WV3C4 (Amm2)

This crystal was modelled from WSi3C4 (Amm2; itself made from SiC by substitution) by replacing Si by V.

How was it computed?
Structure relaxed by r2SCAN in our DFT code. Relaxed separately: the hybrid HSE06 (our DFT code) and PBEsol (our DFT code).

Computing times, on virtual CPUs of a shared AMD EPYC server
Method | k-points | One run
r2SCAN (our DFT code) | 12×7×7 | 59 s on 1 CPU
PBEsol (our DFT code) | 12×7×7 | 65 s on 1 CPU
r2SCAN+SOC (our DFT code) | 12×7×7 | 2.3 min on 1 CPU
TM (VASP) | 12×7×7 | not given
HSE06 (our DFT code) | 10×6×6 | 69 s on 4 CPUs
PBEsol+DMFT (w2dynamics) | 10×6×6 | not given
One run is the wall time to compute the 8-atom cell from scratch, at fixed geometry with those k-points, plus any analysis of its bands, orbitals and charges, which differs between methods. DMFT's k-points and times are for primitive cells, which can have fewer atoms, and one run covers its bands and all the iterations of its loop.

The formation energy's elemental references include diamond-cubic C. HSE06 tends to make a metal's bands too wide and its moments too large, so a GGA is often nearer to measurement. The density of states is a broadened average over interpolated bands, and can be 20% or more from the value at the Fermi level itself.

What does the calculation predict?
Property | r2SCAN | HSE06 | PBEsol
Formation energy (eV/atom) | 0.055 | 0.147 | 0.208
Volume per atom (Å³) | 11.71 | 11.48 | 11.51
Bulk modulus (GPa) | n/a | n/a | 229
Density of states at E_F (states/eV per atom) | 0.71 | 0.49 | 0.75
Shear modulus (GPa) | n/a | n/a | 58
Debye temperature from elasticity (K) | n/a | n/a | 430

It has no band gap in r2SCAN, and the states at the Fermi level are mainly V d. It has none in HSE06 either. The tight-binding model GFN1-xTB has no result, as its cell changes shape by over a third as it relaxes. Dynamical mean-field theory (PBEsol+DMFT in w2dynamics; U = 4.9 eV and J = 0.64 eV on V d) describes the paramagnet at 600 K. Such results depend on U and J. The paramagnet is a Fermi liquid. It has a mass enhancement of 1.2 and no large unscreened d moment.

What is known of its stability?
At 0 K, r2SCAN finds no imaginary vibration at the zone centre. In r2SCAN it is unstable against its elements.

Where are the atoms?
{"space_group": "Amm2 (No. 38)", "abc_angstrom": [3.206, 6.435, 9.078], "angles": [90, 90, 90], "sites": [["C", "2a", 0, 0, 0.002], ["C", "4e", 0.5, 0.2432, 0.2512], ["C", "2a", 0, 0, 0.4947], ["V", "4d", 0, 0.2555, 0.3749], ["V", "2b", 0.5, 0, 0.1229], ["W", "2b", 0.5, 0, 0.6282]]}